Relaxed structures: MgSnPAs

In MgSnPAs, every As atom was replaced by Sb or Bi. Each began in the structure of MgSnPAs, and the atoms and the lattice relaxed within its symmetry.

MgSnPAs (I212121), relaxed in LDA (GPAW):
{"group": "I2_12_12_1", "cell": {"a": 5.874, "b": 5.968, "c": 11.581}, "sites": [["As", "4a", 0.2419, 0.5, 0.75], ["Mg", "4c", 0, 0.25, 0.6162], ["P", "4b", 0.25, 0.0085, 0], ["Sn", "4c", 0, 0.25, 0.1239]]}

MgSnPSb (I212121), relaxed in r2SCAN (VASP):
{"group": "I2_12_12_1", "cell": {"a": 6.114, "b": 6.284, "c": 12.242}, "sites": [["Mg", "4c", 0, 0.25, 0.6011], ["P", "4b", 0.25, 0.016, 0], ["Sb", "4a", 0.2296, 0.5, 0.75], ["Sn", "4c", 0, 0.25, 0.1181]]}

MgSnPSb (I212121), relaxed in LDA (GPAW):
{"group": "I2_12_12_1", "cell": {"a": 6.006, "b": 6.22, "c": 12.062}, "sites": [["Mg", "4c", 0, 0.25, 0.5995], ["P", "4b", 0.25, 0.0173, 0], ["Sb", "4a", 0.2259, 0.5, 0.75], ["Sn", "4c", 0, 0.25, 0.1196]]}

MgSnPBi (I212121), relaxed in r2SCAN (VASP):
{"group": "I2_12_12_1", "cell": {"a": 6.071, "b": 6.376, "c": 12.535}, "sites": [["Bi", "4a", 0.2111, 0.5, 0.75], ["Mg", "4c", 0, 0.25, 0.5915], ["P", "4b", 0.25, 0.0205, 0], ["Sn", "4c", 0, 0.25, 0.1189]]}

MgSnPBi (I212121), relaxed in LDA (GPAW):
{"group": "I2_12_12_1", "cell": {"a": 5.947, "b": 6.322, "c": 12.367}, "sites": [["Bi", "4a", 0.2057, 0.5, 0.75], ["Mg", "4c", 0, 0.25, 0.5892], ["P", "4b", 0.25, 0.0228, 0], ["Sn", "4c", 0, 0.25, 0.1205]]}

MgSnPSb (I212121), held on the lattice of MgSnPAs, relaxed in r2SCAN (VASP):
{"group": "I2_12_12_1", "cell": {"a": 5.949, "b": 6.022, "c": 11.715}, "sites": [["Mg", "4c", 0, 0.25, 0.5952], ["P", "4b", 0.25, 0.0169, 0], ["Sb", "4a", 0.2178, 0.5, 0.75], ["Sn", "4c", 0, 0.25, 0.1212]]}

MgSnPSb (I212121), held on the lattice of MgSnPAs, relaxed in LDA (GPAW):
{"group": "I2_12_12_1", "cell": {"a": 5.874, "b": 5.968, "c": 11.58}, "sites": [["Mg", "4c", 0, 0.25, 0.5928], ["P", "4b", 0.25, 0.0195, 0], ["Sb", "4a", 0.2127, 0.5, 0.75], ["Sn", "4c", 0, 0.25, 0.1235]]}
